Tetragonal LaRh2GaGe from first principles

The starting structure is a calculated one from the Open Quantum Materials Database.

The geometry is from r2SCAN (our DFT code, 500 eV cutoff) under symmetry constraints. Values from the hybrid HSE06 (our DFT code) follow a separate relaxation.

Computing times, on virtual CPUs of a shared Intel Xeon server
Method | k-points | One run
r2SCAN (our DFT code) | 9×9×9 | 88 s on 1 CPU
OFR2 (VASP) | 9×9×9 | not given
r2SCAN+SOC (our DFT code) | 9×9×9 | 2.4 min on 16 CPUs
HSE06 (our DFT code) | 7×7×7 | 1.9 min on 4 CPUs
One run is the wall time to compute the 5-atom cell from scratch, at fixed geometry with those k-points, plus any analysis of its bands, orbitals and charges, which differs between methods.

The plasma energy is the unscreened one, from the bands' slopes on the Fermi surface, which was sampled on a fine grid of its own, and not on the k-mesh. It is not the plasmon's energy, which is shifted by transitions between bands. Among metals that have been measured, Drude fits to optical data mostly come within 10% of such values for simple and noble metals. They are up to about 40% lower for transition metals and their compounds, and lower still for strongly correlated ones. The mean over directions is a root mean square, and can be far from the value in any one direction: here the values in the basal plane and along c differ by a factor of up to 1.7. The resistivity is only the part that phonons cause in a perfect, ordered crystal, by the Boltzmann equation with harmonic phonons and no thermal expansion. In tests, half of 74 compounds measured 1.1 to 2 times r2SCAN's value, or 1.2 to 2.1 times PBEsol's, in part from their defects. A quarter measured more, carbides often several times as much, and a few about a third less than was computed. The mean over directions is the inverse of the mean conductivity, and is near a polycrystal's value. HSE06 tends to make a metal's bands too wide and its moments too large, so a GGA is often nearer to measurement.

Property | Method and value
Formation energy (eV/atom) | r2SCAN gives −0.952, HSE06 gives −1.074
Volume per atom (Å³) | r2SCAN gives 18.78, HSE06 gives 18.66
Resistivity from phonons at 300 K (mean over directions), in μΩ cm | r2SCAN gives 25.9
Drude plasma energy (mean over directions), in eV | r2SCAN gives 4.28

It has no band gap in r2SCAN. It has none in HSE06 either.

At 0 K, r2SCAN finds no imaginary vibration in a supercell of 135 atoms.

The crystal is tetragonal (I4mm). Its primitive cell in fractional coordinates:
a, b, c = 4.244, 4.244, 6.015 Å; α, β, γ = 110.66°, 69.34°, 90°
Ga 0.3697 0.6303 0.2605
Ge 0.6305 0.3695 0.739
Rh 0.7473 0.7527 0.5053
Rh 0.2473 0.2527 0.5053
La 0.0008 0.9992 0.9985